Relaxed structures: CdZn6O7

The amount of N in CdZn6O7 was varied, by putting it in place of one O atom (site 1 of 4) in cells of 28 and 14 atoms. In each cell the atoms and the lattice relaxed.

N substituting for O (site 1 of 4) in CdZn6O7 (C2/m), 7.14% N, spin-polarized, relaxed in PBE:
28
Lattice="5.1514 1.5436 -0.0082 0.0001 6.1739 -0.0047 -0.9494 3.0798 9.3958" pbc="T T T"
O 1.449 3.099 0.828
O 1.5 6.155 0.903
Zn 2.82 1.545 1.326
Zn 2.778 4.624 1.468
O 4.128 3.103 2.12
O 4.168 6.147 2.157
Zn 0.461 3.08 2.76
Zn 0.473 6.174 2.761
O 1.832 4.611 3.437
O 1.826 7.731 3.395
Zn 3.261 3.078 4.036
Zn 3.259 6.177 4.03
O -0.471 3.073 4.743
O -0.469 6.184 4.681
Zn 0.923 4.628 5.323
Zn 0.932 7.716 5.32
O 2.369 6.184 5.931
O 2.406 3.066 5.973
Zn 3.741 7.704 6.602
Zn 3.705 4.636 6.664
O 0.026 4.655 7.23
O 0.131 7.708 7.291
Zn 1.436 6.156 7.936
Zn 1.451 9.265 7.912
N 2.657 4.621 8.6
O 2.692 7.705 8.565
Cd -0.947 4.6 9.389
Cd 4.192 9.272 9.38

N substituting for O (site 1 of 4) in CdZn6O7 (C2/m), 14.3% N, spin-polarized, relaxed in PBE:
14
Lattice="0 -3.0693 0 -5.1495 1.5346 0.0357 1.0015 0 -9.4665" pbc="T T T"
Cd -4.141 0 -9.429
O -2.721 -1.535 -8.539
Zn -1.335 0 -8.076
O -0.039 -1.535 -7.278
Zn -3.702 -1.535 -6.642
O -2.36 0 -5.997
Zn -0.925 -1.535 -5.393
O -4.649 -1.535 -4.65
Zn -3.259 0 -4.092
O -1.783 -1.535 -3.468
Zn -0.481 0 -2.764
O -4.045 0 -2.101
Zn -2.738 -1.535 -1.493
N -1.508 0 -0.791
